Relaxed structures from a DFT study of Ca on W's site in WS2 (P63/mmc)

They can include metastable forms and reference structures, such as a clean host or a free molecule. Learned potentials proposed many of the starting structures, and made any amorphous part.

A periodic cell (CaS36W17, charge -2), relaxed in r2SCAN+rVV10:
54
Lattice="9.5115 0 0 4.7557 8.2372 0 0 0 12.4942" pbc="T T T"
S 1.742 0.823 1.517
S 7.765 0.824 1.513
S 4.752 0.911 1.549
S 9.509 3.846 1.521
S 7.953 6.422 1.54
S 11.084 6.41 1.545
S 3.171 3.666 1.576
S 6.361 3.661 1.578
S 4.762 6.432 1.58
W 3.207 1.805 3.118
W 6.285 1.803 3.119
Ca 9.499 1.819 3.118
W 4.761 4.582 3.118
W 7.935 4.65 3.119
W 11.09 4.625 3.119
W 6.411 7.29 3.117
W 9.508 7.319 3.119
W 12.623 7.285 3.118
S 1.743 0.821 4.717
S 7.767 0.822 4.723
S 4.752 0.91 4.689
S 3.172 3.664 4.661
S 6.361 3.661 4.659
S 9.51 3.843 4.717
S 4.763 6.431 4.657
S 7.951 6.422 4.697
S 11.085 6.409 4.692
S 3.17 1.83 7.807
S 6.34 1.829 7.807
S 9.511 1.83 7.807
S 4.755 4.576 7.808
S 7.926 4.576 7.807
S 11.095 4.576 7.806
S 6.34 7.322 7.808
S 9.511 7.323 7.808
S 12.68 7.322 7.806
W 1.591 0.92 9.37
W 4.76 0.922 9.369
W 7.93 0.919 9.369
W 3.175 3.665 9.369
W 6.346 3.665 9.37
W 9.516 3.666 9.369
W 4.76 6.412 9.368
W 7.93 6.411 9.369
W 11.103 6.41 9.369
S 3.169 1.829 10.932
S 6.34 1.828 10.932
S 9.511 1.83 10.931
S 4.755 4.576 10.93
S 7.926 4.575 10.93
S 11.096 4.576 10.931
S 6.34 7.322 10.931
S 9.512 7.322 10.93
S 12.68 7.322 10.931

A periodic cell (CaS36W17, charge -2, atomic moments summing to 1.6 μB), relaxed in r2SCAN+rVV10:
54
Lattice="9.5115 0 0 4.7557 8.2372 0 0 0 12.4942" pbc="T T T"
S 1.753 0.822 1.5
S 7.791 0.841 1.507
S 4.773 0.898 1.525
S 9.513 3.861 1.501
S 7.945 6.423 1.536
S 11.088 6.438 1.529
S 3.134 3.642 1.594
S 6.352 3.662 1.582
S 4.759 6.414 1.581
W 3.241 1.757 3.12
W 6.284 1.796 3.119
Ca 9.522 1.837 3.119
W 4.742 4.566 3.119
W 7.915 4.653 3.12
W 11.068 4.675 3.119
W 6.394 7.274 3.119
W 9.515 7.327 3.12
W 12.631 7.289 3.12
S 3.134 3.643 4.646
S 1.753 0.821 4.738
S 7.793 0.839 4.731
S 4.774 0.896 4.715
S 6.352 3.661 4.656
S 9.513 3.86 4.739
S 4.76 6.413 4.659
S 7.945 6.422 4.703
S 11.089 6.436 4.71
S 3.17 1.829 7.806
S 6.34 1.829 7.806
S 9.511 1.83 7.805
S 4.754 4.576 7.806
S 7.924 4.575 7.807
S 11.095 4.575 7.806
S 6.339 7.322 7.808
S 9.51 7.323 7.808
S 12.681 7.324 7.805
W 1.59 0.92 9.368
W 4.76 0.921 9.369
W 7.931 0.92 9.368
W 3.175 3.665 9.368
W 6.344 3.664 9.368
W 9.516 3.666 9.368
W 4.759 6.41 9.368
W 7.929 6.41 9.368
W 11.102 6.41 9.367
S 3.169 1.829 10.931
S 6.342 1.828 10.931
S 9.511 1.83 10.93
S 4.754 4.575 10.93
S 7.925 4.574 10.928
S 11.096 4.576 10.929
S 6.339 7.321 10.929
S 9.511 7.32 10.928
S 12.681 7.322 10.929

A periodic cell (CaS36W17, atomic moments summing to 1.7 μB), relaxed in r2SCAN+rVV10:
54
Lattice="9.5115 0 0 4.7557 8.2372 0 0 0 12.4942" pbc="T T T"
S 1.75 0.814 1.515
S 7.774 0.828 1.515
S 4.76 0.902 1.542
S 9.506 3.861 1.516
S 7.954 6.423 1.528
S 11.082 6.421 1.538
S 3.158 3.655 1.584
S 6.361 3.656 1.582
S 4.76 6.43 1.58
W 3.218 1.781 3.12
W 6.284 1.79 3.123
Ca 9.51 1.83 3.122
W 4.756 4.578 3.119
W 11.078 4.646 3.119
W 7.93 4.662 3.121
W 6.416 7.281 3.118
W 9.511 7.323 3.119
W 12.616 7.291 3.116
S 1.752 0.812 4.724
S 7.772 0.827 4.725
S 4.759 0.9 4.699
S 3.157 3.657 4.654
S 6.361 3.657 4.658
S 9.506 3.862 4.725
S 4.76 6.43 4.656
S 7.953 6.425 4.711
S 11.084 6.422 4.699
S 3.171 1.828 7.811
S 6.339 1.828 7.81
S 9.511 1.828 7.809
S 4.755 4.574 7.811
S 7.925 4.575 7.809
S 11.095 4.574 7.808
S 6.34 7.321 7.811
S 9.51 7.322 7.811
S 12.681 7.322 7.809
W 1.591 0.92 9.369
W 4.76 0.921 9.37
W 7.931 0.92 9.368
W 3.175 3.665 9.368
W 6.346 3.665 9.368
W 9.516 3.666 9.367
W 4.76 6.412 9.368
W 7.93 6.411 9.368
W 11.102 6.411 9.366
S 3.168 1.83 10.928
S 6.341 1.829 10.927
S 9.51 1.831 10.926
S 4.754 4.576 10.925
S 7.925 4.576 10.925
S 11.095 4.577 10.925
S 6.34 7.322 10.926
S 9.511 7.321 10.925
S 12.679 7.322 10.925

A periodic cell (CaS36W17, charge -1, atomic moments summing to 0.8 μB), relaxed in r2SCAN+rVV10:
54
Lattice="9.5115 0 0 4.7557 8.2372 0 0 0 12.4942" pbc="T T T"
S 1.761 0.808 1.513
S 7.78 0.834 1.52
S 4.767 0.903 1.539
S 9.506 3.87 1.516
S 7.955 6.423 1.522
S 11.085 6.429 1.538
S 3.141 3.647 1.589
S 6.354 3.663 1.58
S 4.761 6.424 1.58
W 3.228 1.765 3.119
W 6.29 1.802 3.119
Ca 9.516 1.832 3.119
W 4.745 4.572 3.119
W 7.911 4.665 3.121
W 11.065 4.662 3.119
W 6.415 7.262 3.118
W 9.509 7.322 3.119
W 12.628 7.293 3.119
S 3.141 3.646 4.65
S 1.761 0.807 4.723
S 7.781 0.832 4.718
S 4.768 0.901 4.7
S 6.353 3.662 4.66
S 9.507 3.868 4.724
S 4.761 6.424 4.658
S 7.954 6.423 4.717
S 11.087 6.427 4.7
S 3.17 1.829 7.808
S 6.34 1.829 7.808
S 9.511 1.829 7.808
S 4.754 4.575 7.809
S 7.924 4.575 7.809
S 11.095 4.575 7.807
S 6.34 7.322 7.81
S 9.511 7.323 7.809
S 12.68 7.322 7.807
W 1.59 0.92 9.369
W 4.76 0.921 9.368
W 7.931 0.92 9.368
W 3.174 3.665 9.368
W 6.345 3.665 9.369
W 9.516 3.666 9.367
W 4.76 6.411 9.367
W 7.93 6.411 9.368
W 11.102 6.41 9.367
S 3.169 1.829 10.929
S 6.34 1.829 10.929
S 9.51 1.83 10.928
S 4.754 4.575 10.928
S 7.925 4.575 10.926
S 11.095 4.576 10.927
S 6.339 7.321 10.928
S 9.512 7.321 10.927
S 12.68 7.322 10.928

A periodic cell (CaS36W17, charge -1, atomic moments summing to 2.4 μB), relaxed in r2SCAN+rVV10:
54
Lattice="9.5115 0 0 4.7557 8.2372 0 0 0 12.4942" pbc="T T T"
S 1.742 0.825 1.5
S 7.783 0.835 1.5
S 4.763 0.899 1.534
S 9.51 3.849 1.5
S 7.948 6.423 1.537
S 11.083 6.427 1.534
S 3.156 3.655 1.585
S 6.357 3.658 1.583
S 4.759 6.425 1.583
W 3.225 1.781 3.12
W 6.282 1.79 3.12
Ca 9.511 1.831 3.119
W 4.752 4.574 3.119
W 7.933 4.648 3.12
W 11.081 4.649 3.119
W 6.405 7.291 3.119
W 9.514 7.325 3.12
W 12.617 7.291 3.119
S 1.743 0.824 4.739
S 7.784 0.834 4.739
S 4.764 0.897 4.706
S 3.156 3.655 4.654
S 6.357 3.658 4.656
S 9.51 3.848 4.739
S 4.759 6.424 4.656
S 7.948 6.422 4.702
S 11.084 6.425 4.705
S 3.17 1.829 7.809
S 6.34 1.829 7.809
S 9.511 1.829 7.807
S 4.755 4.575 7.807
S 7.925 4.575 7.808
S 11.096 4.575 7.807
S 6.339 7.322 7.809
S 9.509 7.322 7.81
S 12.682 7.323 7.807
W 1.59 0.92 9.368
W 4.76 0.921 9.369
W 7.932 0.92 9.368
W 3.175 3.665 9.368
W 6.345 3.665 9.367
W 9.516 3.665 9.367
W 4.76 6.411 9.368
W 7.929 6.41 9.368
W 11.102 6.411 9.367
S 3.169 1.83 10.928
S 6.341 1.829 10.928
S 9.51 1.83 10.929
S 4.755 4.575 10.928
S 7.925 4.575 10.926
S 11.096 4.576 10.926
S 6.339 7.321 10.927
S 9.51 7.32 10.926
S 12.681 7.322 10.927

A periodic cell (CaS36W17, charge +1, atomic moments summing to 0.8 μB), relaxed in r2SCAN+rVV10:
54
Lattice="9.5115 0 0 4.7557 8.2372 0 0 0 12.4942" pbc="T T T"
S 1.743 0.81 1.514
S 7.77 0.822 1.513
S 4.758 0.904 1.548
S 9.502 3.856 1.515
S 7.96 6.421 1.524
S 11.079 6.412 1.538
S 3.174 3.659 1.586
S 6.362 3.652 1.583
S 4.761 6.435 1.577
W 3.21 1.793 3.122
W 6.28 1.791 3.131
Ca 9.507 1.827 3.122
W 4.768 4.588 3.119
W 11.081 4.633 3.118
W 7.931 4.664 3.124
W 6.425 7.28 3.114
W 9.511 7.321 3.12
W 12.611 7.288 3.107
S 1.748 0.81 4.725
S 7.766 0.825 4.727
S 4.751 0.902 4.697
S 3.168 3.668 4.654
S 6.362 3.658 4.663
S 9.501 3.855 4.725
S 4.757 6.438 4.654
S 7.955 6.429 4.715
S 11.085 6.419 4.696
S 3.172 1.827 7.814
S 6.339 1.826 7.814
S 9.511 1.827 7.811
S 4.755 4.573 7.814
S 7.927 4.574 7.812
S 11.093 4.572 7.81
S 6.34 7.319 7.813
S 9.509 7.322 7.816
S 12.683 7.322 7.811
W 1.591 0.92 9.368
W 4.761 0.922 9.371
W 7.932 0.921 9.367
W 3.175 3.666 9.368
W 6.348 3.665 9.367
W 9.517 3.667 9.367
W 4.761 6.414 9.368
W 7.93 6.411 9.368
W 11.103 6.411 9.365
S 3.165 1.83 10.925
S 6.343 1.831 10.924
S 9.509 1.831 10.923
S 4.753 4.578 10.921
S 7.924 4.577 10.922
S 11.095 4.578 10.921
S 6.34 7.324 10.923
S 9.51 7.319 10.921
S 12.677 7.323 10.921

A periodic cell (CaS36W17, charge -4), relaxed in r2SCAN+rVV10:
54
Lattice="9.5115 0 0 4.7557 8.2372 0 0 0 12.4942" pbc="T T T"
S 1.73 0.839 1.498
S 7.784 0.837 1.487
S 4.761 0.906 1.525
S 9.516 3.829 1.497
S 11.088 6.424 1.532
S 3.163 3.659 1.581
S 6.353 3.662 1.576
S 4.762 6.424 1.585
S 7.944 6.421 1.551
W 3.228 1.789 3.12
W 6.275 1.801 3.115
Ca 9.498 1.82 3.119
W 4.755 4.577 3.119
W 7.933 4.633 3.115
W 11.087 4.644 3.117
W 6.394 7.298 3.123
W 9.515 7.327 3.119
W 12.624 7.282 3.123
S 1.732 0.837 4.743
S 4.765 0.905 4.711
S 3.163 3.66 4.656
S 6.357 3.663 4.653
S 9.515 3.827 4.738
S 4.76 6.42 4.661
S 7.945 6.418 4.687
S 11.088 6.42 4.707
S 7.785 0.835 4.751
S 3.173 1.828 7.804
S 6.34 1.825 7.798
S 9.511 1.832 7.801
S 4.759 4.58 7.796
S 7.922 4.574 7.807
S 11.096 4.577 7.803
S 6.334 7.32 7.807
S 9.512 7.323 7.8
S 12.68 7.329 7.796
W 1.589 0.921 9.367
W 4.764 0.915 9.369
W 7.931 0.921 9.368
W 3.182 3.668 9.368
W 6.339 3.654 9.367
W 9.517 3.664 9.37
W 4.751 6.409 9.37
W 7.932 6.414 9.369
W 11.101 6.416 9.368
S 3.172 1.829 10.936
S 6.344 1.824 10.943
S 9.513 1.83 10.936
S 4.761 4.576 10.941
S 7.92 4.573 10.928
S 11.096 4.579 10.931
S 6.335 7.322 10.931
S 9.513 7.322 10.938
S 12.68 7.325 10.937

A periodic cell (CaS36W17, charge -3, atomic moments summing to 0.8 μB), relaxed in r2SCAN+rVV10:
54
Lattice="9.5115 0 0 4.7557 8.2372 0 0 0 12.4942" pbc="T T T"
S 1.741 0.833 1.512
S 7.793 0.833 1.506
S 4.768 0.908 1.538
S 9.524 3.828 1.514
S 7.958 6.419 1.547
S 11.098 6.414 1.54
S 3.179 3.66 1.58
S 6.37 3.66 1.58
S 4.774 6.425 1.583
W 3.229 1.798 3.121
W 6.292 1.801 3.12
Ca 9.511 1.819 3.134
W 4.77 4.578 3.121
W 7.946 4.639 3.12
W 11.101 4.631 3.121
W 6.412 7.293 3.122
W 9.522 7.32 3.119
W 12.637 7.282 3.122
S 1.752 0.827 4.74
S 7.785 0.825 4.744
S 4.769 0.905 4.701
S 3.179 3.661 4.661
S 6.37 3.659 4.659
S 9.524 3.837 4.736
S 4.774 6.423 4.66
S 7.959 6.419 4.692
S 11.098 6.413 4.699
S 3.17 1.83 7.803
S 6.341 1.829 7.802
S 9.511 1.831 7.802
S 4.755 4.578 7.801
S 7.925 4.576 7.803
S 11.095 4.577 7.802
S 6.339 7.322 7.804
S 9.511 7.323 7.803
S 12.68 7.325 7.8
W 1.59 0.92 9.366
W 4.76 0.921 9.367
W 7.931 0.92 9.366
W 3.176 3.666 9.367
W 6.344 3.663 9.366
W 9.517 3.666 9.367
W 4.758 6.411 9.367
W 7.929 6.412 9.367
W 11.103 6.411 9.366
S 3.169 1.829 10.932
S 6.342 1.827 10.933
S 9.511 1.83 10.931
S 4.756 4.576 10.932
S 7.924 4.575 10.928
S 11.096 4.577 10.93
S 6.339 7.323 10.93
S 9.512 7.322 10.93
S 12.681 7.323 10.931

A periodic cell (CaS76W37, charge -2), relaxed in r2SCAN+rVV10:
114
Lattice="-11.0967 -8.2372 0 -12.6819 5.4914 0 -6.341 0 -12.4942" pbc="T T T"
S -15.652 -7.431 -10.964
S -17.436 -4.342 -10.96
S -8.124 0.799 -10.96
S -23.733 -4.587 -10.939
S -20.566 -4.592 -10.907
S -14.297 -4.597 -10.908
S -25.277 -1.861 -10.939
S -12.712 -1.857 -10.939
S -9.583 -1.884 -10.942
S -22.157 -1.835 -10.936
S -19.034 -1.734 -10.94
S -15.843 -1.745 -10.941
S -23.798 0.892 -10.936
S -14.264 0.918 -10.945
S -11.171 0.882 -10.939
S -20.618 0.951 -10.936
S -17.444 0.961 -10.938
S -15.781 3.618 -10.939
S -19.022 3.704 -10.909
W -14.169 -6.462 -9.372
Ca -17.432 -6.406 -9.372
W -25.304 -3.686 -9.372
W -22.153 -3.67 -9.372
W -12.705 -3.683 -9.372
W -19.015 -3.54 -9.372
W -15.851 -3.547 -9.372
W -8.025 -0.971 -9.372
W -23.736 -0.934 -9.372
W -20.608 -0.866 -9.372
W -17.438 -0.85 -9.372
W -14.264 -0.889 -9.372
W -11.147 -0.949 -9.372
W -22.23 1.811 -9.372
W -15.828 1.82 -9.372
W -12.7 1.824 -9.372
W -9.601 1.772 -9.372
W -19.028 1.87 -9.373
W -17.339 4.529 -9.373
S -15.652 -7.431 -7.781
S -20.566 -4.592 -7.836
S -14.296 -4.597 -7.836
S -11.116 -4.6 -7.808
S -17.435 -4.342 -7.784
S -25.277 -1.861 -7.805
S -12.712 -1.857 -7.805
S -9.582 -1.884 -7.802
S -22.157 -1.834 -7.808
S -19.034 -1.734 -7.804
S -15.843 -1.744 -7.802
S -8.122 0.8 -7.784
S -14.264 0.918 -7.799
S -11.171 0.882 -7.805
S -20.617 0.952 -7.808
S -17.443 0.962 -7.806
S -15.781 3.618 -7.806
S -19.021 3.704 -7.837
S -12.636 3.651 -7.805
S -17.437 -6.406 -4.695
S -14.263 -6.407 -4.687
S -11.096 -6.406 -4.678
S -22.192 -3.658 -4.684
S -19.024 -3.659 -4.689
S -15.849 -3.66 -4.688
S -12.68 -3.662 -4.683
S -9.513 -3.662 -4.682
S -20.61 -0.915 -4.683
S -17.437 -0.916 -4.687
S -14.266 -0.915 -4.685
S -11.096 -0.915 -4.686
S -7.927 -0.917 -4.689
S -4.755 -0.917 -4.689
S -19.024 1.832 -4.687
S -15.852 1.831 -4.685
S -12.682 1.832 -4.684
S -9.514 1.832 -4.69
S -14.267 4.579 -4.684
W -12.682 -7.322 -3.118
W -20.608 -4.575 -3.125
W -17.437 -4.575 -3.13
W -14.267 -4.577 -3.124
W -11.097 -4.576 -3.117
W -7.926 -4.576 -3.123
W -22.192 -1.83 -3.117
W -19.023 -1.83 -3.124
W -15.852 -1.831 -3.125
W -12.682 -1.831 -3.123
W -9.511 -1.83 -3.124
W -6.34 -1.83 -3.125
W -17.438 0.915 -3.126
W -14.267 0.916 -3.123
W -11.097 0.916 -3.124
W -7.926 0.916 -3.131
W -4.755 0.916 -3.13
W -15.852 3.662 -3.124
W -12.681 3.663 -3.123
S -14.27 -6.407 -1.561
S -11.096 -6.407 -1.553
S -22.192 -3.662 -1.559
S -19.021 -3.661 -1.564
S -15.853 -3.662 -1.564
S -12.684 -3.659 -1.558
S -9.509 -3.659 -1.559
S -6.34 -3.66 -1.562
S -20.605 -0.914 -1.559
S -17.436 -0.915 -1.564
S -14.267 -0.915 -1.563
S -11.096 -0.915 -1.562
S -7.925 -0.913 -1.566
S -4.755 -0.913 -1.564
S -15.853 1.83 -1.563
S -12.681 1.832 -1.561
S -9.509 1.83 -1.566
S -6.341 1.831 -1.57
S -14.267 4.575 -1.559

A periodic cell (CaS76W37, atomic moments summing to 1.7 μB), relaxed in r2SCAN+rVV10:
114
Lattice="-11.0967 -8.2372 0 -12.6819 5.4914 0 -6.341 0 -12.4942" pbc="T T T"
S -15.649 -7.438 -10.973
S -17.441 -4.336 -10.969
S -8.134 0.795 -10.968
S -23.733 -4.589 -10.941
S -20.562 -4.599 -10.901
S -14.31 -4.603 -10.902
S -25.274 -1.87 -10.946
S -12.715 -1.863 -10.941
S -9.591 -1.892 -10.945
S -22.161 -1.838 -10.938
S -19.038 -1.728 -10.946
S -15.847 -1.738 -10.946
S -23.802 0.889 -10.938
S -20.618 0.947 -10.938
S -14.269 0.916 -10.943
S -11.183 0.875 -10.946
S -17.449 0.962 -10.943
S -15.779 3.609 -10.946
S -19.027 3.71 -10.905
W -14.156 -6.487 -9.372
Ca -17.437 -6.407 -9.371
W -25.306 -3.692 -9.372
W -22.157 -3.669 -9.371
W -12.708 -3.688 -9.372
W -19.01 -3.518 -9.37
W -15.865 -3.526 -9.371
W -11.152 -0.95 -9.372
W -8.05 -0.975 -9.373
W -23.739 -0.932 -9.372
W -20.614 -0.87 -9.372
W -14.262 -0.894 -9.371
W -17.443 -0.848 -9.371
W -22.229 1.803 -9.372
W -15.838 1.817 -9.372
W -12.702 1.826 -9.372
W -9.624 1.752 -9.371
W -19.032 1.867 -9.372
W -17.318 4.521 -9.371
S -15.648 -7.439 -7.77
S -20.563 -4.6 -7.841
S -14.309 -4.603 -7.841
S -11.12 -4.602 -7.806
S -17.441 -4.336 -7.773
S -25.273 -1.87 -7.798
S -12.715 -1.863 -7.803
S -9.591 -1.892 -7.8
S -22.161 -1.838 -7.805
S -19.038 -1.727 -7.797
S -15.847 -1.738 -7.797
S -8.134 0.794 -7.775
S -20.618 0.948 -7.806
S -14.269 0.917 -7.801
S -11.183 0.875 -7.797
S -17.449 0.962 -7.801
S -15.778 3.609 -7.798
S -12.637 3.648 -7.802
S -19.028 3.711 -7.84
S -17.437 -6.406 -4.692
S -14.263 -6.407 -4.685
S -11.096 -6.406 -4.679
S -22.192 -3.659 -4.683
S -19.023 -3.659 -4.686
S -15.849 -3.66 -4.686
S -12.681 -3.662 -4.683
S -9.512 -3.662 -4.683
S -20.609 -0.915 -4.683
S -17.436 -0.915 -4.685
S -14.266 -0.915 -4.684
S -11.096 -0.914 -4.684
S -7.926 -0.917 -4.686
S -4.755 -0.917 -4.686
S -19.022 1.832 -4.685
S -15.852 1.831 -4.684
S -12.682 1.832 -4.683
S -9.513 1.832 -4.686
S -14.267 4.578 -4.683
W -12.682 -7.322 -3.12
W -20.608 -4.575 -3.124
W -17.437 -4.576 -3.128
W -14.267 -4.576 -3.124
W -11.096 -4.576 -3.119
W -7.925 -4.575 -3.124
W -22.192 -1.83 -3.12
W -19.022 -1.829 -3.125
W -15.851 -1.831 -3.124
W -12.682 -1.83 -3.124
W -9.511 -1.83 -3.124
W -6.34 -1.83 -3.124
W -17.438 0.916 -3.125
W -14.267 0.916 -3.123
W -11.097 0.917 -3.123
W -7.926 0.916 -3.129
W -4.755 0.915 -3.128
W -15.852 3.661 -3.124
W -12.681 3.662 -3.124
S -14.27 -6.407 -1.563
S -11.096 -6.406 -1.556
S -22.192 -3.662 -1.562
S -19.021 -3.661 -1.565
S -15.852 -3.662 -1.564
S -12.683 -3.659 -1.562
S -9.509 -3.659 -1.562
S -6.341 -3.661 -1.563
S -20.605 -0.914 -1.562
S -17.437 -0.915 -1.564
S -14.267 -0.915 -1.563
S -11.096 -0.915 -1.563
S -7.926 -0.913 -1.566
S -4.755 -0.913 -1.565
S -15.853 1.83 -1.564
S -12.682 1.833 -1.562
S -9.509 1.831 -1.566
S -6.341 1.831 -1.569
S -14.267 4.574 -1.561

A periodic cell (CaS76W37, charge -1, atomic moments summing to 0.8 μB), relaxed in r2SCAN+rVV10:
114
Lattice="-11.0967 -8.2372 0 -12.6819 5.4914 0 -6.341 0 -12.4942" pbc="T T T"
S -15.638 -7.445 -10.975
S -17.439 -4.344 -10.964
S -8.119 0.8 -10.96
S -23.738 -4.592 -10.939
S -20.582 -4.587 -10.914
S -14.318 -4.608 -10.898
S -25.271 -1.872 -10.946
S -12.717 -1.861 -10.94
S -9.59 -1.888 -10.942
S -22.164 -1.834 -10.935
S -19.04 -1.741 -10.934
S -15.849 -1.736 -10.947
S -23.808 0.893 -10.935
S -20.623 0.948 -10.938
S -14.268 0.915 -10.943
S -11.17 0.882 -10.937
S -17.453 0.96 -10.939
S -15.78 3.607 -10.945
S -19.026 3.708 -10.905
W -14.151 -6.49 -9.372
Ca -17.421 -6.41 -9.372
W -25.307 -3.692 -9.371
W -22.162 -3.668 -9.371
W -12.714 -3.685 -9.371
W -19.034 -3.553 -9.371
W -15.88 -3.525 -9.371
W -11.152 -0.951 -9.371
W -8.043 -0.961 -9.372
W -23.743 -0.931 -9.371
W -20.614 -0.867 -9.371
W -17.441 -0.85 -9.371
W -14.265 -0.894 -9.371
W -22.233 1.806 -9.372
W -15.836 1.816 -9.371
W -12.703 1.821 -9.371
W -9.598 1.785 -9.371
W -19.037 1.869 -9.372
W -17.326 4.51 -9.372
S -15.638 -7.445 -7.768
S -20.582 -4.587 -7.828
S -14.317 -4.608 -7.845
S -11.125 -4.599 -7.808
S -17.438 -4.345 -7.778
S -25.271 -1.871 -7.797
S -12.716 -1.861 -7.802
S -9.589 -1.888 -7.801
S -22.163 -1.833 -7.808
S -19.04 -1.741 -7.808
S -15.848 -1.735 -7.796
S -8.118 0.8 -7.783
S -20.622 0.948 -7.805
S -14.268 0.915 -7.799
S -11.169 0.882 -7.806
S -17.453 0.96 -7.804
S -15.78 3.608 -7.799
S -12.641 3.645 -7.803
S -19.025 3.708 -7.839
S -17.436 -6.406 -4.694
S -14.263 -6.406 -4.685
S -11.096 -6.406 -4.679
S -22.192 -3.659 -4.684
S -19.024 -3.659 -4.688
S -15.849 -3.66 -4.687
S -12.681 -3.662 -4.683
S -9.513 -3.662 -4.682
S -20.609 -0.915 -4.683
S -17.437 -0.915 -4.686
S -14.266 -0.915 -4.684
S -11.096 -0.915 -4.685
S -7.926 -0.917 -4.687
S -4.755 -0.917 -4.687
S -19.023 1.832 -4.686
S -15.852 1.831 -4.685
S -12.682 1.832 -4.684
S -9.513 1.832 -4.688
S -14.267 4.578 -4.683
W -12.682 -7.321 -3.119
W -20.608 -4.575 -3.125
W -17.437 -4.575 -3.129
W -14.267 -4.576 -3.123
W -11.097 -4.576 -3.118
W -7.926 -4.576 -3.124
W -22.192 -1.83 -3.118
W -19.023 -1.83 -3.125
W -15.852 -1.831 -3.125
W -12.682 -1.83 -3.123
W -9.511 -1.83 -3.124
W -6.341 -1.83 -3.124
W -17.438 0.916 -3.125
W -14.267 0.916 -3.123
W -11.097 0.916 -3.123
W -7.926 0.916 -3.13
W -4.755 0.916 -3.129
W -15.852 3.661 -3.123
W -12.682 3.662 -3.123
S -14.27 -6.406 -1.561
S -11.096 -6.406 -1.554
S -22.192 -3.663 -1.561
S -19.021 -3.661 -1.565
S -15.852 -3.661 -1.564
S -12.683 -3.659 -1.56
S -9.509 -3.659 -1.56
S -6.341 -3.661 -1.563
S -20.605 -0.914 -1.561
S -17.436 -0.915 -1.564
S -14.267 -0.915 -1.563
S -11.096 -0.914 -1.562
S -7.925 -0.912 -1.565
S -4.755 -0.913 -1.564
S -15.853 1.83 -1.563
S -12.682 1.833 -1.562
S -9.509 1.831 -1.566
S -6.341 1.831 -1.569
S -14.267 4.575 -1.56

A periodic cell (CaS76W37, charge -3, atomic moments summing to 0.8 μB), relaxed in r2SCAN+rVV10:
114
Lattice="-11.0967 -8.2372 0 -12.6819 5.4914 0 -6.341 0 -12.4942" pbc="T T T"
S -15.659 -7.424 -10.975
S -17.426 -4.364 -10.974
S -8.097 0.807 -10.974
S -23.729 -4.589 -10.936
S -20.561 -4.592 -10.906
S -14.284 -4.597 -10.906
S -25.28 -1.86 -10.939
S -12.699 -1.855 -10.936
S -9.563 -1.877 -10.941
S -22.151 -1.836 -10.933
S -19.021 -1.75 -10.939
S -15.836 -1.76 -10.942
S -23.787 0.892 -10.933
S -20.607 0.945 -10.934
S -14.254 0.915 -10.942
S -11.149 0.883 -10.939
S -17.431 0.954 -10.935
S -15.781 3.624 -10.939
S -19.012 3.696 -10.906
W -14.165 -6.456 -9.369
Ca -17.425 -6.408 -9.364
W -25.302 -3.685 -9.37
W -22.149 -3.671 -9.37
W -12.692 -3.682 -9.37
W -19.01 -3.555 -9.369
W -15.837 -3.559 -9.37
W -8.004 -0.973 -9.37
W -23.733 -0.936 -9.371
W -20.595 -0.874 -9.371
W -17.427 -0.862 -9.371
W -14.258 -0.894 -9.371
W -11.131 -0.946 -9.37
W -22.218 1.814 -9.37
W -15.818 1.824 -9.371
W -12.687 1.819 -9.371
W -9.587 1.779 -9.37
W -19.017 1.862 -9.371
W -17.34 4.526 -9.37
S -15.655 -7.427 -7.761
S -20.562 -4.591 -7.834
S -14.283 -4.596 -7.833
S -11.104 -4.599 -7.808
S -17.425 -4.359 -7.762
S -25.279 -1.86 -7.802
S -12.7 -1.855 -7.805
S -9.563 -1.878 -7.8
S -22.151 -1.836 -7.808
S -15.836 -1.758 -7.799
S -19.021 -1.749 -7.802
S -8.101 0.805 -7.761
S -20.606 0.945 -7.808
S -14.254 0.916 -7.799
S -11.15 0.883 -7.801
S -17.431 0.954 -7.807
S -15.78 3.623 -7.802
S -12.632 3.648 -7.805
S -19.012 3.696 -7.834
S -17.437 -6.406 -4.695
S -14.264 -6.406 -4.687
S -11.096 -6.406 -4.678
S -22.193 -3.658 -4.683
S -19.025 -3.66 -4.688
S -15.85 -3.66 -4.689
S -12.68 -3.662 -4.683
S -9.513 -3.663 -4.682
S -20.61 -0.915 -4.683
S -17.438 -0.915 -4.686
S -14.265 -0.915 -4.684
S -11.096 -0.916 -4.686
S -7.926 -0.917 -4.689
S -4.755 -0.916 -4.689
S -19.024 1.831 -4.686
S -15.852 1.831 -4.685
S -12.682 1.832 -4.685
S -9.513 1.833 -4.689
S -14.267 4.579 -4.684
W -12.682 -7.321 -3.118
W -20.609 -4.575 -3.123
W -17.437 -4.575 -3.129
W -14.267 -4.576 -3.123
W -11.097 -4.576 -3.116
W -7.926 -4.576 -3.122
W -22.193 -1.83 -3.116
W -19.023 -1.83 -3.123
W -15.852 -1.831 -3.125
W -12.681 -1.831 -3.122
W -9.51 -1.831 -3.123
W -6.34 -1.83 -3.124
W -17.438 0.916 -3.124
W -14.266 0.916 -3.123
W -11.096 0.916 -3.124
W -7.925 0.915 -3.131
W -4.755 0.916 -3.129
W -15.852 3.662 -3.123
W -12.682 3.662 -3.122
S -14.27 -6.406 -1.559
S -11.097 -6.407 -1.551
S -22.193 -3.662 -1.557
S -19.021 -3.661 -1.562
S -15.853 -3.662 -1.562
S -12.684 -3.66 -1.557
S -9.509 -3.659 -1.558
S -6.34 -3.66 -1.56
S -20.606 -0.914 -1.557
S -17.436 -0.915 -1.562
S -14.267 -0.915 -1.561
S -11.095 -0.915 -1.56
S -7.925 -0.913 -1.564
S -4.755 -0.913 -1.562
S -15.852 1.831 -1.562
S -12.681 1.832 -1.56
S -9.509 1.829 -1.564
S -6.341 1.831 -1.568
S -14.267 4.575 -1.558
